Relaxed structures: Zr6CN

One point defect at a time was put into Zr6CN: N vacancy; N interstitial. The perfect cell has 32 atoms. Its lattice was held, and the atoms relaxed.

Zr6CN (P-31c), relaxed in r2SCAN:
{"group": "P-31c", "cell": {"a": 5.714, "c": 10.593}, "sites": [["C", "2d", "1/3", "2/3", 0.75], ["N", "2b", 0, 0, 0], ["Zr", "12i", 0.0152, 0.3325, 0.6237]]}

Zr6CN (P-31c), relaxed in PBEsol:
{"group": "P-31c", "cell": {"a": 5.645, "c": 10.491}, "sites": [["C", "2c", "1/3", "2/3", 0.25], ["N", "2b", 0, 0, 0], ["Zr", "12i", 0.0135, 0.3324, 0.3765]]}

Zr6CN (P-31c), relaxed in r2SCAN+SOC:
{"group": "P-31c", "cell": {"a": 5.714, "c": 10.589}, "sites": [["C", "2d", "1/3", "2/3", 0.75], ["N", "2b", 0, 0, 0], ["Zr", "12i", 0.0152, 0.3325, 0.6237]]}

A neutral N vacancy in Zr6CN (P-31c), 32-atom cell, relaxed in r2SCAN:
{"group": "P-3", "cell": {"a": 5.714, "c": 21.186}, "sites": [["C", "2d", "1/3", "2/3", 0.1242], ["C", "2d", "1/3", "2/3", 0.6253], ["N", "1b", 0, 0, 0.5], ["N", "2c", 0, 0, 0.2496], ["Zr", "6g", 0.0076, 0.3398, 0.0621], ["Zr", "6g", 0.0152, 0.6822, 0.1876], ["Zr", "6g", 0.0152, 0.3325, 0.5619], ["Zr", "6g", 0.0158, 0.6831, 0.6884]]}

A neutral N vacancy in Zr6CN (P-31c), 32-atom cell, relaxed in PBEsol:
{"group": "P-3", "cell": {"a": 5.645, "c": 20.981}, "sites": [["C", "2d", "1/3", "2/3", 0.1237], ["C", "2d", "1/3", "2/3", 0.6253], ["N", "1b", 0, 0, 0.5], ["N", "2c", 0, 0, 0.2492], ["Zr", "6g", 0.0058, 0.3383, 0.062], ["Zr", "6g", 0.0137, 0.3324, 0.5619], ["Zr", "6g", 0.0138, 0.6808, 0.1874], ["Zr", "6g", 0.0141, 0.6816, 0.6887]]}

A neutral N vacancy in Zr6CN (P-31c), 32-atom cell, relaxed in r2SCAN+SOC:
{"group": "P-3", "cell": {"a": 5.714, "c": 21.179}, "sites": [["C", "2d", "1/3", "2/3", 0.1242], ["C", "2d", "1/3", "2/3", 0.6253], ["N", "1b", 0, 0, 0.5], ["N", "2c", 0, 0, 0.2496], ["Zr", "6g", 0.0077, 0.3398, 0.0621], ["Zr", "6g", 0.0152, 0.6822, 0.1876], ["Zr", "6g", 0.0152, 0.3325, 0.5619], ["Zr", "6g", 0.0157, 0.6831, 0.6884]]}

A neutral N interstitial in Zr6CN (P-31c), 32-atom cell, relaxed in r2SCAN:
{"group": "P312", "cell": {"a": 5.714, "c": 21.186}, "sites": [["C", "1e", "2/3", "1/3", 0], ["C", "1f", "2/3", "1/3", 0.5], ["C", "2h", "1/3", "2/3", 0.2493], ["N", "1c", "1/3", "2/3", 0], ["N", "2g", 0, 0, 0.1233], ["N", "2g", 0, 0, 0.3747], ["Zr", "6l", 0.0034, 0.3329, 0.9392], ["Zr", "6l", 0.0153, 0.3324, 0.6874], ["Zr", "6l", 0.016, 0.3323, 0.1864], ["Zr", "6l", 0.3325, 0.0155, 0.4367]]}

A neutral N interstitial in Zr6CN (P-31c), 32-atom cell, relaxed in PBEsol:
{"group": "P312", "cell": {"a": 5.645, "c": 20.981}, "sites": [["C", "1e", "2/3", "1/3", 0], ["C", "1f", "2/3", "1/3", 0.5], ["C", "2h", "1/3", "2/3", 0.2493], ["N", "1c", "1/3", "2/3", 0], ["N", "2g", 0, 0, 0.1232], ["N", "2g", 0, 0, 0.3747], ["Zr", "6l", 0.0036, 0.333, 0.9391], ["Zr", "6l", 0.0138, 0.3322, 0.6874], ["Zr", "6l", 0.014, 0.3323, 0.1864], ["Zr", "6l", 0.3324, 0.0138, 0.4366]]}

A neutral N interstitial in Zr6CN (P-31c), 32-atom cell, relaxed in r2SCAN+SOC:
{"group": "P312", "cell": {"a": 5.714, "c": 21.179}, "sites": [["C", "1e", "2/3", "1/3", 0], ["C", "1f", "2/3", "1/3", 0.5], ["C", "2h", "1/3", "2/3", 0.2493], ["N", "1c", "1/3", "2/3", 0], ["N", "2g", 0, 0, 0.1233], ["N", "2g", 0, 0, 0.3747], ["Zr", "6l", 0.0034, 0.3329, 0.9392], ["Zr", "6l", 0.0153, 0.3324, 0.6874], ["Zr", "6l", 0.016, 0.3323, 0.1864], ["Zr", "6l", 0.3325, 0.0155, 0.4367]]}
